Relaxed structures: HfSeTe

One point defect at a time was put into HfSeTe: Se vacancy (site 3 of 3); Hf-on-Te antisite (site 3 of 3); Hf vacancy (next to 4 Se and 2 Te). The perfect cell has 27 atoms. Its lattice was held, and the atoms relaxed.

HfSeTe (Cm), relaxed in rVV10:
{"group": "Cm", "cell": {"a": 14.667, "b": 3.892, "c": 9.577, "beta": 107.81}, "sites": [["Hf", "2a", 0.1621, 0.5, 0.337], ["Hf", "2a", 0.3338, 0, 0.6672], ["Hf", "2a", 0.4979, 0.5, 0.0021], ["Se", "2a", 0.0222, 0.5, 0.8185], ["Se", "2a", 0.1416, 0, 0.5184], ["Se", "2a", 0.4749, 0, 0.1891], ["Te", "2a", 0.2034, 0, 0.1352], ["Te", "2a", 0.291, 0.5, 0.8637], ["Te", "2a", 0.3731, 0.5, 0.4689]]}

A neutral Se vacancy (site 3 of 3) in HfSeTe (Cm), 27-atom cell, relaxed in rVV10:
26
Lattice="-7.3333 5.8379 0.0486 7.3333 5.8379 -0.0486 2.8689 0 -9.1369" pbc="T T T"
Hf 2.808 3.892 -9.12
Hf 10.089 5.851 -9.127
Hf 2.756 7.77 -9.078
Te -1.839 5.75 -7.96
Te 5.494 7.872 -8.008
Te 5.414 3.892 -7.83
Se 1.959 1.954 -7.362
Se 1.959 5.83 -7.362
Se 1.922 9.73 -7.386
Hf 4.367 6.085 -6.26
Hf -2.966 7.537 -6.211
Hf 4.256 9.73 -6.032
Te 6.923 5.796 -4.884
Te -0.336 3.892 -4.833
Te -0.411 7.826 -4.835
Se -3.903 5.871 -4.369
Se 3.43 7.751 -4.418
Hf 5.847 7.774 -3.072
Hf -1.486 5.848 -3.024
Hf -1.22 9.73 -2.834
Se 0.823 1.941 -1.642
Se 0.823 5.843 -1.642
Se 0.975 9.73 -1.57
Te 4.615 5.781 -1.321
Te -2.718 7.84 -1.273
Te -2.674 3.892 -1.239

A neutral Se vacancy (site 3 of 3) in HfSeTe (Cm), 27-atom cell, relaxed in r2SCAN+D3(BJ):
26
Lattice="-7.33 5.793 0.0788 7.33 5.793 -0.0788 2.9057 0 -9.067" pbc="T T T"
Hf 10.135 5.806 -9.09
Hf 2.841 3.862 -9.041
Hf 2.805 7.711 -9.011
Te 5.51 7.813 -7.962
Te -1.82 5.704 -7.883
Te 5.413 3.862 -7.767
Se 2.027 1.933 -7.319
Se 2.027 5.791 -7.319
Se 1.993 9.655 -7.346
Hf 4.4 6.052 -6.236
Hf -2.93 7.465 -6.157
Hf 4.298 9.655 -6.018
Te -0.35 3.862 -4.765
Te 6.896 5.747 -4.846
Te -0.434 7.77 -4.767
Se 3.483 7.7 -4.421
Se -3.847 5.817 -4.342
Hf 5.843 7.714 -3.065
Hf -1.487 5.803 -2.986
Hf -1.218 9.655 -2.786
Se 0.79 1.93 -1.616
Se 0.79 5.793 -1.616
Se 0.949 9.655 -1.543
Te 4.651 5.738 -1.327
Te -2.645 3.862 -1.221
Te -2.679 7.778 -1.249

A neutral Hf-on-Te antisite (site 3 of 3) in HfSeTe (Cm), 27-atom cell, relaxed in rVV10:
27
Lattice="-7.3333 5.8379 0.0486 7.3333 5.8379 -0.0486 2.8689 0 -9.1369" pbc="T T T"
Hf 2.77 3.961 -9.127
Hf 10.152 5.838 -9.102
Hf 2.77 7.715 -9.127
Te 5.417 3.772 -7.879
Te 5.417 7.904 -7.879
Te -1.903 5.838 -7.739
Hf 7.411 5.838 -7.431
Se 1.954 5.838 -7.344
Se 1.942 1.968 -7.232
Se 1.942 9.708 -7.232
Hf 4.289 5.838 -6.101
Hf -2.982 3.96 -5.789
Hf -2.982 7.716 -5.789
Te -0.281 3.854 -4.729
Te -0.281 7.822 -4.729
Se 3.528 3.96 -4.353
Se 3.528 7.715 -4.353
Se -3.954 5.838 -4.192
Hf -1.546 2.107 -2.853
Hf -1.477 5.838 -2.94
Hf -1.546 9.568 -2.853
Se 0.798 1.923 -1.602
Se 0.885 5.838 -1.606
Se 0.798 9.753 -1.602
Te 4.567 5.838 -1.214
Te -2.757 3.93 -1.105
Te -2.757 7.746 -1.105

A neutral Hf-on-Te antisite (site 3 of 3) in HfSeTe (Cm), 27-atom cell, relaxed in r2SCAN+D3(BJ):
27
Lattice="-7.33 5.793 0.0788 7.33 5.793 -0.0788 2.9057 0 -9.067" pbc="T T T"
Hf 2.799 3.911 -9.02
Hf 10.141 5.793 -9.042
Hf 2.799 7.675 -9.02
Te 5.446 3.768 -7.82
Te 5.446 7.818 -7.82
Te -1.904 5.793 -7.683
Hf 7.458 5.793 -7.392
Se 2.064 5.793 -7.263
Se 1.974 1.952 -7.182
Se 1.974 9.634 -7.182
Hf 4.395 5.793 -5.982
Hf -2.956 3.915 -5.775
Hf -2.956 7.671 -5.775
Te -0.318 3.81 -4.651
Te -0.318 7.776 -4.651
Se 3.54 3.892 -4.357
Se 3.54 7.694 -4.357
Se -3.869 5.793 -4.182
Hf -1.525 1.943 -2.876
Hf -1.477 5.793 -2.897
Hf -1.525 9.643 -2.876
Se 0.76 1.905 -1.559
Se 0.831 5.793 -1.555
Se 0.76 9.681 -1.559
Te 4.554 5.793 -1.189
Te -2.689 3.849 -1.13
Te -2.689 7.737 -1.13

A neutral Hf vacancy (next to 4 Se and 2 Te) in HfSeTe (Cm), 27-atom cell, relaxed in rVV10:
26
Lattice="-7.3333 5.8379 0.0486 7.3333 5.8379 -0.0486 2.8689 0 -9.1369" pbc="T T T"
Hf 2.841 3.805 -9.133
Hf 2.841 7.871 -9.133
Te 5.468 3.881 -7.896
Te 5.468 7.794 -7.896
Te -1.77 5.838 -7.631
Se 1.986 5.838 -7.466
Se 1.964 1.981 -7.448
Se 1.963 9.694 -7.446
Hf 4.108 1.959 -6.072
Hf 4.225 5.838 -6.061
Hf 4.108 9.717 -6.071
Te -0.382 3.95 -4.909
Te 6.984 5.838 -4.934
Te -0.381 7.728 -4.908
Se 3.458 3.926 -4.373
Se 3.458 7.75 -4.373
Se -3.917 5.838 -4.317
Hf -1.426 1.928 -2.996
Hf -1.497 5.839 -2.971
Hf -1.426 9.749 -2.996
Se 0.853 2.072 -1.777
Se 0.853 9.605 -1.776
Se 0.826 5.838 -1.684
Te -2.708 3.874 -1.233
Te 4.824 5.838 -1.243
Te -2.709 7.802 -1.232
